Relaxed structures: WN

Shear strain was applied to WN between [11-20] and [0001]. The strain is the decrease of the right angle between them, in hundredths of a radian. Only the atoms relaxed in the strained cells.

WN (P-6m2), +1.8% shear strain between [11-20] and [0001], relaxed in PBEsol (VASP):
{"group": "C2", "cell": {"a": 2.845, "b": 4.927, "c": 2.882, "beta": 91.03}, "sites": [["N", "2a", 0, 0.6668, 0], ["W", "2b", 0, 0.9999, 0.5]]}

WN (P-6m2), +3.6% shear strain between [11-20] and [0001], relaxed in PBEsol (VASP):
{"group": "C2", "cell": {"a": 2.845, "b": 4.927, "c": 2.883, "beta": 92.06}, "sites": [["N", "2a", 0, 0.667, 0], ["W", "2b", 0, 0.9997, 0.5]]}

WN (P-6m2), +5.4% shear strain between [11-20] and [0001], relaxed in PBEsol (VASP):
{"group": "C2", "cell": {"a": 2.846, "b": 4.927, "c": 2.883, "beta": 93.09}, "sites": [["N", "2a", 0, 0.6674, 0], ["W", "2b", 0, 0.9992, 0.5]]}
